Computed properties of Cd2SnGeN4 (I-4)

Cd2SnGeN4 was built from Zn2SnGeN4 (I-4) by replacing Zn by Cd.

Our DFT code relaxed the cell in r2SCAN, with our DFT code's soft PAW datasets, plane waves to 500 eV, Gaussian smearing of 0.02 eV. That geometry also served for RPA@r2SCAN (VASP). A copy was also relaxed with the hybrid HSE06 (our DFT code) and PBEsol (our DFT code).

Computing times, on virtual CPUs of a shared AMD EPYC server
Method | k-points | One run
r2SCAN (our DFT code) | 8×8×8 | 85 s on 1 CPU
r2SCAN (VASP) | 8×8×8 | not given
PBEsol (our DFT code) | 8×8×8 | 80 s on 1 CPU
r2SCAN (our DFT code, second run) | 8×8×8 | 58 s on 1 CPU
B3LYP (our DFT code) | 4×4×4 | 1.7 min on 1 CPU
HSE06 (our DFT code) | 4×4×4 | 1.8 min on 1 CPU
RPA@r2SCAN (VASP) | n/a | not given
One run is the wall time to compute the 8-atom cell from scratch, at fixed geometry with those k-points, plus any analysis of its bands, orbitals and charges, which differs between methods. Semilocal runs correct the energies, forces and stresses of B3LYP (our DFT code) and HSE06 (our DFT code) for a coarse k-mesh, and a single run's time leaves them out. The RPA's time for a cell covers about twenty starts of its program, on the primitive cell and several k-meshes, which count as one run.

The RPA's numerical error is about 5 meV per atom in a crystal with a clear gap and 15 in one without, or at times three times that, so it doesn't resolve smaller differences. The HSE06 k-mesh is coarse, which can put its gap about 0.05 eV off.

data_Cd2SnGeN4
_symmetry_space_group_name_H-M 'I-4'
_symmetry_Int_Tables_number 82
_cell_length_a 4.996
_cell_length_b 4.996
_cell_length_c 9.163
_cell_angle_alpha 90
_cell_angle_beta 90
_cell_angle_gamma 90
loop_
_atom_site_label
_atom_site_fract_x
_atom_site_fract_y
_atom_site_fract_z
N1 0.2322 0.3011 0.1327
Cd1 0 0 0
Cd2 0.5 0 0.25
Ge1 0 0.5 0.25
Sn1 0 0 0.5

Cd has 4 N at 2.26 to 2.28 Å; Sn has 4 N at 2.06 Å; Ge has 4 N at 1.87 Å.

Property | r2SCAN | HSE06 | PBEsol | RPA@r2SCAN
Band gap (eV) | 0.51 | 1.28 | 0.15 | n/a
Formation energy (eV/atom) | 0.018 | 0.140 | 0.048 | 0.049
Volume per atom (Å³) | 14.29 | 14.21 | 14.18 | n/a
Bulk modulus (GPa) | n/a | 150 | 143 | n/a
Harmonic-mean electron mass (m_e) | 0.072 | 0.122 | n/a | n/a
Harmonic-mean hole mass (m_e) | 0.19 | 0.32 | n/a | n/a

In r2SCAN the gap is direct; the valence edge is mainly N p; the conduction edge is mainly Cd s and N s. Local-orbital LDA in the program CP2K disagrees on the formation energy, giving −0.165 eV/atom.

At 0 K, r2SCAN finds no imaginary vibration at the zone centre.